Crystal record: V4Au2CN (P-3m1)

The starting structure is a calculated one from the Open Quantum Materials Database.

Method
We optimised the atoms and lattice with plane-wave r2SCAN in our DFT code, keeping the symmetry. We then ran the hybrid HSE06 (our DFT code) on the result. For comparison we relaxed it with PBEsol (our DFT code) and the machine-learned potential PET-OMat-S.

Computing times, on virtual CPUs of a shared AMD EPYC server
Method | k-points | One run
r2SCAN (our DFT code) | 16×16×3 | 47 s on 1 CPU
r2SCAN (VASP) | 16×16×3 | not given
PBEsol (our DFT code) | 16×16×3 | 37 s on 1 CPU
r2SCAN (our DFT code, second run) | 16×16×3 | 32 s on 1 CPU
r2SCAN-L (VASP) | 16×16×3 | not given
OFR2 (VASP) | 16×16×3 | not given
HSE06 (our DFT code) | 15×15×3 | 43 s on 8 CPUs
PET-OMat-S | n/a | under 1 s on 1 CPU
PBEsol+DMFT (w2dynamics) | 14×14×2 | not given
One run is the wall time to compute the 8-atom cell from scratch, at fixed geometry with those k-points, plus any analysis of its bands, orbitals and charges, which differs between methods. DMFT's k-points and times are for primitive cells, which can have fewer atoms, and one run covers its bands and all the iterations of its loop.

The formation energy's elemental references include diamond-cubic C. HSE06 tends to make a metal's bands too wide and its moments too large, so a GGA is often nearer to measurement. The density of states is a broadened average over interpolated bands, and can be 20% or more from the value at the Fermi level itself.

Properties
Property | Method and value
Formation energy (eV/atom) | r2SCAN gives −0.608, PBEsol gives −0.628, PET-OMat-S gives −0.562
Volume per atom (Å³) | r2SCAN gives 12.27, PBEsol gives 12.02, PET-OMat-S gives 12.52
Bulk modulus (GPa) | PBEsol gives 220, PET-OMat-S gives 179
Density of states at E_F (states/eV per atom) | r2SCAN gives 0.62, HSE06 gives 0.47, PBEsol gives 0.60
Shear modulus (GPa) | PBEsol gives 99, PET-OMat-S gives 81
Debye temperature from elasticity (K) | PBEsol gives 441, PET-OMat-S gives 400
Highest phonon at Γ (cm⁻¹) | PBEsol gives 733, PET-OMat-S gives 703

It has no band gap in r2SCAN, and the states at the Fermi level are mainly V d. It has none in HSE06 either. Dynamical mean-field theory (PBEsol+DMFT in w2dynamics; U = 5.8 eV and J = 0.64 eV on V d; a static U of 6 eV on N p) describes the paramagnet at 600 K. Such results depend on U and J, and some true Mott insulators stay metals. The paramagnet is a Fermi liquid. It has a mass enhancement of 1.3 and no large unscreened d moment.

Stability
At 0 K, PBEsol finds no imaginary vibration at the zone centre.

Structure
The crystal is trigonal (P-3m1). Its primitive cell in POSCAR format:
V4Au2CN
1.0
2.933 0 0
-1.4665 2.5401 0
0 0 13.1754
C N V Au
1 1 4 2
Direct
0 0 0
0 0 0.5
0.3333 0.6667 0.081
0.6667 0.3333 0.919
0.3333 0.6667 0.4223
0.6667 0.3333 0.5777
0.3333 0.6667 0.7482
0.6667 0.3333 0.2518